Relaxed structures: Mn2PtNi5

One point defect at a time was put into Mn2PtNi5: Ni vacancy (next to 4 Mn, 6 Ni and 2 Pt); Ni vacancy (next to 4 Mn and 8 Ni); Pt vacancy. The perfect cell has 32 atoms. Its lattice was held, and the atoms relaxed.

Mn2PtNi5 (P4/mmm), spin-polarized, relaxed in PBEsol:
{"group": "P4/mmm", "cell": {"a": 5.071, "c": 3.571}, "sites": [["Mn", "2f", 0, 0.5, 0], ["Ni", "1a", 0, 0, 0], ["Ni", "4k", 0.243, 0.243, 0.5], ["Pt", "1c", 0.5, 0.5, 0]]}

A neutral Ni vacancy (next to 4 Mn, 6 Ni and 2 Pt) in Mn2PtNi5 (P4/mmm), 32-atom cell, spin-polarized, relaxed in PBEsol:
{"group": "Imm2", "cell": {"a": 7.171, "b": 14.284, "c": 7.171}, "sites": [["Mn", "8e", 0.2451, 0.3781, 0.7508], ["Mn", "8e", 0.2494, 0.1257, 0.7497], ["Ni", "2a", 0, 0, 0.2424], ["Ni", "2a", 0, 0, 0.7553], ["Ni", "2b", 0, 0.5, 0.2423], ["Ni", "4c", 0.2407, 0, 0.9953], ["Ni", "4c", 0.2409, 0.5, 0.0012], ["Ni", "4d", 0, 0.1255, 0.0006], ["Ni", "4d", 0, 0.2494, 0.2443], ["Ni", "4d", 0, 0.2514, 0.7564], ["Ni", "4d", 0, 0.3752, 0.0015], ["Ni", "8e", 0.2437, 0.2495, 0.0005], ["Pt", "4d", 0, 0.1249, 0.4988], ["Pt", "4d", 0, 0.3779, 0.5014]]}

A neutral Ni vacancy (next to 4 Mn and 8 Ni) in Mn2PtNi5 (P4/mmm), 32-atom cell, spin-polarized, relaxed in PBEsol:
{"group": "I4/mmm", "cell": {"a": 7.171, "c": 14.284}, "sites": [["Mn", "8f", 0.25, 0.25, 0.25], ["Mn", "8h", 0.2457, 0.2457, 0], ["Ni", "2b", 0, 0, 0.5], ["Ni", "4e", 0, 0, 0.2497], ["Ni", "16n", 0, 0.2412, 0.1253], ["Ni", "16n", 0, 0.2433, 0.3753], ["Pt", "4c", 0, 0.5, 0], ["Pt", "4d", 0, 0.5, 0.25]]}

A neutral Pt vacancy in Mn2PtNi5 (P4/mmm), 32-atom cell, spin-polarized, relaxed in PBEsol:
{"group": "I4/mmm", "cell": {"a": 7.171, "c": 14.284}, "sites": [["Mn", "8f", 0.25, 0.25, 0.25], ["Mn", "8h", 0.2404, 0.2404, 0], ["Ni", "4c", 0, 0.5, 0], ["Ni", "4d", 0, 0.5, 0.25], ["Ni", "16n", 0, 0.252, 0.1238], ["Ni", "16n", 0, 0.258, 0.3758], ["Pt", "2b", 0, 0, 0.5], ["Pt", "4e", 0, 0, 0.2496]]}
